Bi5SbSe6 (P3m1)

This crystal was modelled from Bi5SbTe6 (P3m1; itself made from BiTe by substitution) by replacing Te by Se.

Method
The geometry is from PBE+D3(BJ) (VASP, 450 eV cutoff) under symmetry constraints.

Computing times, on virtual CPUs of a shared server
Method | k-points | One run
PBE+D3(BJ) (VASP) | 9×9×2 | 2.9 min on 4 CPUs
r2SCAN+rVV10 (VASP) | 9×9×2 | 18 min on 4 CPUs
HSE06 (VASP) | 5×5×1 | 8.1 min on 4 CPUs
One run is the wall time to compute the 12-atom cell from scratch, at fixed geometry with those k-points, plus any analysis of its bands, orbitals and charges, which differs between methods.

Structure
The crystal is trigonal (P3m1). Its primitive cell in fractional coordinates:
a, b, c = 4.191, 4.191, 22.694 Å; α, β, γ = 90°, 90°, 120°
Sb 0 0 0.1214
Se 0.3333 0.6667 0.0573
Se 0.6667 0.3333 0.9493
Se 0 0 0.6457
Se 0 0 0.3523
Se 0.6667 0.3333 0.2008
Se 0.3333 0.6667 0.7973
Bi 0.3333 0.6667 0.2822
Bi 0.6667 0.3333 0.7154
Bi 0 0 0.8815
Bi 0.6667 0.3333 0.4584
Bi 0.3333 0.6667 0.5384

Sb has 6 Se at 2.82 to 3.02 Å.

Properties
Property | PBE+D3(BJ)
Formation energy (eV/atom) | −0.300
Volume per atom (Å³) | 28.77

It has no band gap in PBE+D3(BJ). The tight-binding model GFN1-xTB disagrees on the volume per atom, giving 26.65 Å³.